Crystal record: La2Ni4InSi3 (P-4m2)

La2Ni4InSi3 was built from La2Ni4GaSi3 (P-4m2) by replacing Ga by In.

VASP relaxed the cell in r2SCAN, with PBE PAW potentials (Si, Ni, In_d, La), a 450 eV cutoff, Gaussian smearing of 0.1 eV. That geometry also served for the hybrid HSE06 (VASP). A copy was also relaxed with PBEsol (VASP) and the machine-learned potential MACE-MPA-0.

Computing times, on virtual CPUs of a shared AMD EPYC server
Method | k-points | One run
r2SCAN (VASP) | 8×8×4 | 4.6 min on 8 CPUs
PBEsol (VASP) | 8×8×4 | 2 min on 4 CPUs
r2SCAN-L (VASP) | 8×8×4 | 34 min on 2 CPUs
HSE06 (VASP) | 8×8×4 | 47 min on 16 CPUs
MACE-MPA-0 | n/a | under 1 s on 1 CPU
One run is the wall time to compute the 10-atom cell from scratch, at fixed geometry with those k-points, plus any analysis of its bands, orbitals and charges, which differs between methods. HSE06 (VASP) takes its exact exchange from every second k-point along each axis.

The properties listed below are for a state with no moment on Ni. HSE06 tends to make a metal's bands too wide and its moments too large, so a GGA is often nearer to measurement. The density of states is a broadened average over interpolated bands, and can be 20% or more from the value at the Fermi level itself.

The crystal is tetragonal (P-4m2). Its primitive cell in fractional coordinates:
a, b, c = 4.167, 4.167, 9.837 Å; α, β, γ = 90°, 90°, 90°
Si 0 0 0.5
Si 0 0.5 0.8844
Si 0.5 0 0.1156
Ni 0 0 0
Ni 0.5 0.5 0
Ni 0 0.5 0.6459
Ni 0.5 0 0.3541
In 0.5 0.5 0.5
La 0 0.5 0.2382
La 0.5 0 0.7618

At 0 K, MACE-MPA-0 finds no imaginary vibration in a supercell of 40 atoms.

Property | r2SCAN | HSE06 | PBEsol | MACE-MPA-0
Formation energy (eV/atom) | −0.668 | n/a | −0.694 | −0.659
Volume per atom (Å³) | 17.08 | n/a | 16.68 | 17.39
Bulk modulus (GPa) | n/a | n/a | n/a | 98
Density of states at E_F (states/eV per atom) | 0.65 | 0.46 | 0.71 | n/a

It has no band gap in r2SCAN. It has none in HSE06 either. r2SCAN in the program GPAW has no result, as it didn't converge within the allowed steps.